Relaxed structures: TiFePt2

In TiFePt2, a fraction x of the Fe atoms was replaced by Mn. Every composition used one cell of 8 atoms with 2 of these sites, and the atoms and the lattice relaxed.

TiFePt2 (Fmmm), spin-polarized, relaxed in r2SCAN (our DFT code):
{"group": "Fmmm", "cell": {"a": 5.497, "b": 5.5, "c": 7.645}, "sites": [["Fe", "4b", 0, 0, 0.5], ["Pt", "8f", 0.25, 0.25, 0.25], ["Ti", "4a", 0, 0, 0]]}

TiFePt2 (Fmmm), spin-polarized, relaxed in PBEsol (our DFT code):
{"group": "Fmmm", "cell": {"a": 5.425, "b": 5.428, "c": 7.616}, "sites": [["Fe", "4b", 0, 0, 0.5], ["Pt", "8f", 0.25, 0.25, 0.25], ["Ti", "4a", 0, 0, 0]]}

TiFePt2 (Fmmm), spin-polarized, relaxed in BEEF-vdW (VASP):
{"group": "Fmmm", "cell": {"a": 5.53, "b": 5.533, "c": 7.716}, "sites": [["Fe", "4b", 0, 0, 0.5], ["Pt", "8f", 0.25, 0.25, 0.25], ["Ti", "4a", 0, 0, 0]]}

TiFePt2 (Fmmm), spin-polarized, relaxed in r2SCAN+rVV10 (our DFT code):
{"group": "Fmmm", "cell": {"a": 5.477, "b": 5.48, "c": 7.621}, "sites": [["Fe", "4b", 0, 0, 0.5], ["Pt", "8f", 0.25, 0.25, 0.25], ["Ti", "4a", 0, 0, 0]]}

TiFePt2 (started in Fmmm), spin-polarized, relaxed in HSE06 (our DFT code):
{"group": "I4/mmm", "cell": {"a": 3.915, "c": 7.61}, "sites": [["Fe", "2b", 0, 0, 0.5], ["Pt", "4d", 0, 0.5, 0.25], ["Ti", "2a", 0, 0, 0]]}

TiFePt2 (Fmmm), spin-polarized, relaxed in HISS (our DFT code) (doubtful):
{"group": "Fmmm", "cell": {"a": 5.551, "b": 5.553, "c": 7.558}, "sites": [["Fe", "4b", 0, 0, 0.5], ["Pt", "8f", 0.25, 0.25, 0.25], ["Ti", "4a", 0, 0, 0]]}

Ti2MnFePt4 (Cmmm), spin-polarized, relaxed in PBEsol (our DFT code):
{"group": "Cmmm", "cell": {"a": 5.461, "b": 7.604, "c": 5.46}, "sites": [["Fe", "2d", 0, 0, 0.5], ["Mn", "2b", 0, 0.5, 0], ["Pt", "8m", 0.25, 0.25, 0.2511], ["Ti", "2a", 0, 0, 0], ["Ti", "2c", 0, 0.5, 0.5]]}

Ti2MnFePt4 (Cmmm), spin-polarized, relaxed in BEEF-vdW (VASP):
{"group": "Cmmm", "cell": {"a": 5.578, "b": 7.691, "c": 5.577}, "sites": [["Fe", "2d", 0, 0, 0.5], ["Mn", "2b", 0, 0.5, 0], ["Pt", "8m", 0.25, 0.25, 0.2512], ["Ti", "2a", 0, 0, 0], ["Ti", "2c", 0, 0.5, 0.5]]}

Ti2MnFePt4 (Cmmm), spin-polarized, relaxed in r2SCAN+rVV10 (our DFT code):
{"group": "Cmmm", "cell": {"a": 5.546, "b": 7.562, "c": 5.546}, "sites": [["Fe", "2d", 0, 0, 0.5], ["Mn", "2b", 0, 0.5, 0], ["Pt", "8m", 0.25, 0.25, 0.2513], ["Ti", "2a", 0, 0, 0], ["Ti", "2c", 0, 0.5, 0.5]]}

Ti2MnFePt4 (Cmmm), spin-polarized, relaxed in HSE06 (our DFT code):
{"group": "Cmmm", "cell": {"a": 5.607, "b": 7.553, "c": 5.611}, "sites": [["Fe", "2d", 0, 0, 0.5], ["Mn", "2b", 0, 0.5, 0], ["Pt", "8m", 0.25, 0.25, 0.2513], ["Ti", "2a", 0, 0, 0], ["Ti", "2c", 0, 0.5, 0.5]]}

Ti2MnFePt4 (Cmmm), spin-polarized, relaxed in HISS (our DFT code):
{"group": "Cmmm", "cell": {"a": 5.621, "b": 7.514, "c": 5.62}, "sites": [["Fe", "2d", 0, 0, 0.5], ["Mn", "2b", 0, 0.5, 0], ["Pt", "8m", 0.25, 0.25, 0.2511], ["Ti", "2a", 0, 0, 0], ["Ti", "2c", 0, 0.5, 0.5]]}

TiMnPt2 (I4/mmm), spin-polarized, relaxed in PBEsol (our DFT code):
{"group": "I4/mmm", "cell": {"a": 3.897, "c": 7.563}, "sites": [["Mn", "2b", 0, 0, 0.5], ["Pt", "4d", 0, 0.5, 0.25], ["Ti", "2a", 0, 0, 0]]}

TiMnPt2 (started in I4/mmm), spin-polarized, relaxed in BEEF-vdW (VASP):
{"group": "Fmmm", "cell": {"a": 5.642, "b": 5.644, "c": 7.636}, "sites": [["Mn", "4b", 0, 0, 0.5], ["Pt", "8f", 0.25, 0.25, 0.25], ["Ti", "4a", 0, 0, 0]]}

TiMnPt2 (I4/mmm), spin-polarized, relaxed in r2SCAN+rVV10 (our DFT code):
{"group": "I4/mmm", "cell": {"a": 3.97, "c": 7.509}, "sites": [["Mn", "2b", 0, 0, 0.5], ["Pt", "4d", 0, 0.5, 0.25], ["Ti", "2a", 0, 0, 0]]}

TiMnPt2 (started in I4/mmm), spin-polarized, relaxed in HSE06 (our DFT code):
{"group": "Fmmm", "cell": {"a": 5.695, "b": 5.697, "c": 7.472}, "sites": [["Mn", "4b", 0, 0, 0.5], ["Pt", "8f", 0.25, 0.25, 0.25], ["Ti", "4a", 0, 0, 0]]}

TiMnPt2 (started in I4/mmm), spin-polarized, relaxed in HISS (our DFT code):
{"group": "Fmmm", "cell": {"a": 5.688, "b": 5.694, "c": 7.464}, "sites": [["Mn", "4b", 0, 0, 0.5], ["Pt", "8f", 0.25, 0.25, 0.25], ["Ti", "4a", 0, 0, 0]]}
